Relaxed structures: CdZnSeTe

Biaxial strain was applied to CdZnSeTe in the (001) plane. Positive strain is tensile. Indices refer to the conventional cell of the ordered crystal (Pmm2). On the tetragonal axes of the simpler crystal in which Se and Te aren't told apart, (001) is of the type {001}. The atoms and the rest of the lattice relaxed, so that the only stress is the imposed one.

CdZnSeTe (Pmm2), relaxed in SOGGA (VASP):
{"group": "Pmm2", "cell": {"a": 4.242, "b": 4.297, "c": 6.074}, "sites": [["Cd", "1a", 0, 0, 0.9806], ["Se", "1b", 0, 0.5, 0.7295], ["Te", "1c", 0.5, 0, 0.2735], ["Zn", "1d", 0.5, 0.5, 0.5164]]}

CdZnSeTe (Pmm2), +1% biaxial strain in the (001) plane, relaxed in r2SCAN (VASP):
{"group": "Pmm2", "cell": {"a": 4.332, "b": 4.388, "c": 6.069}, "sites": [["Cd", "1a", 0, 0, 0.9804], ["Se", "1b", 0, 0.5, 0.7294], ["Te", "1c", 0.5, 0, 0.2741], ["Zn", "1d", 0.5, 0.5, 0.5161]]}

CdZnSeTe (Pmm2), +1% biaxial strain in the (001) plane, relaxed in PBEsol (Quantum ESPRESSO):
{"group": "Pmm2", "cell": {"a": 4.301, "b": 4.356, "c": 6.019}, "sites": [["Cd", "1a", 0, 0, 0.9799], ["Se", "1b", 0, 0.5, 0.7296], ["Te", "1c", 0.5, 0, 0.2735], ["Zn", "1d", 0.5, 0.5, 0.517]]}

CdZnSeTe (Pmm2), +1% biaxial strain in the (001) plane, relaxed in SOGGA (VASP):
{"group": "Pmm2", "cell": {"a": 4.284, "b": 4.34, "c": 5.994}, "sites": [["Cd", "1a", 0, 0, 0.9803], ["Se", "1b", 0, 0.5, 0.7294], ["Te", "1c", 0.5, 0, 0.2738], ["Zn", "1d", 0.5, 0.5, 0.5165]]}

CdZnSeTe (Pmm2), +2% biaxial strain in the (001) plane, relaxed in r2SCAN (VASP):
{"group": "Pmm2", "cell": {"a": 4.375, "b": 4.432, "c": 5.991}, "sites": [["Cd", "1a", 0, 0, 0.9801], ["Se", "1b", 0, 0.5, 0.7294], ["Te", "1c", 0.5, 0, 0.2743], ["Zn", "1d", 0.5, 0.5, 0.5162]]}

CdZnSeTe (Pmm2), +2% biaxial strain in the (001) plane, relaxed in PBEsol (Quantum ESPRESSO):
{"group": "Pmm2", "cell": {"a": 4.344, "b": 4.399, "c": 5.938}, "sites": [["Cd", "1a", 0, 0, 0.9796], ["Se", "1b", 0, 0.5, 0.7295], ["Te", "1c", 0.5, 0, 0.2737], ["Zn", "1d", 0.5, 0.5, 0.5171]]}

CdZnSeTe (Pmm2), +2% biaxial strain in the (001) plane, relaxed in SOGGA (VASP):
{"group": "Pmm2", "cell": {"a": 4.327, "b": 4.383, "c": 5.912}, "sites": [["Cd", "1a", 0, 0, 0.9799], ["Se", "1b", 0, 0.5, 0.7293], ["Te", "1c", 0.5, 0, 0.2741], ["Zn", "1d", 0.5, 0.5, 0.5167]]}

CdZnSeTe (Pmm2), +3% biaxial strain in the (001) plane, relaxed in r2SCAN (VASP):
{"group": "Pmm2", "cell": {"a": 4.418, "b": 4.475, "c": 5.911}, "sites": [["Cd", "1a", 0, 0, 0.9797], ["Se", "1b", 0, 0.5, 0.7293], ["Te", "1c", 0.5, 0, 0.2746], ["Zn", "1d", 0.5, 0.5, 0.5164]]}

CdZnSeTe (Pmm2), +3% biaxial strain in the (001) plane, relaxed in PBEsol (Quantum ESPRESSO):
{"group": "Pmm2", "cell": {"a": 4.387, "b": 4.442, "c": 5.855}, "sites": [["Cd", "1a", 0, 0, 0.9792], ["Se", "1b", 0, 0.5, 0.7294], ["Te", "1c", 0.5, 0, 0.274], ["Zn", "1d", 0.5, 0.5, 0.5173]]}

CdZnSeTe (Pmm2), +3% biaxial strain in the (001) plane, relaxed in SOGGA (VASP):
{"group": "Pmm2", "cell": {"a": 4.369, "b": 4.426, "c": 5.828}, "sites": [["Cd", "1a", 0, 0, 0.9795], ["Se", "1b", 0, 0.5, 0.7291], ["Te", "1c", 0.5, 0, 0.2744], ["Zn", "1d", 0.5, 0.5, 0.517]]}

CdZnSeTe (Pmm2), +3% biaxial strain in the (001) plane, other dimensions held, relaxed in r2SCAN (VASP):
{"group": "Pmm2", "cell": {"a": 4.418, "b": 4.475, "c": 6.15}, "sites": [["Cd", "1a", 0, 0, 0.9808], ["Se", "1b", 0, 0.5, 0.7299], ["Te", "1c", 0.5, 0, 0.2736], ["Zn", "1d", 0.5, 0.5, 0.5157]]}

CdZnSeTe (Pmm2), +3% biaxial strain in the (001) plane, other dimensions held, relaxed in PBEsol (Quantum ESPRESSO):
{"group": "Pmm2", "cell": {"a": 4.387, "b": 4.442, "c": 6.098}, "sites": [["Cd", "1a", 0, 0, 0.9806], ["Se", "1b", 0, 0.5, 0.7302], ["Te", "1c", 0.5, 0, 0.273], ["Zn", "1d", 0.5, 0.5, 0.5162]]}

CdZnSeTe (Pmm2), +3% biaxial strain in the (001) plane, other dimensions held, relaxed in SOGGA (VASP):
{"group": "Pmm2", "cell": {"a": 4.369, "b": 4.426, "c": 6.074}, "sites": [["Cd", "1a", 0, 0, 0.9808], ["Se", "1b", 0, 0.5, 0.73], ["Te", "1c", 0.5, 0, 0.2733], ["Zn", "1d", 0.5, 0.5, 0.5159]]}
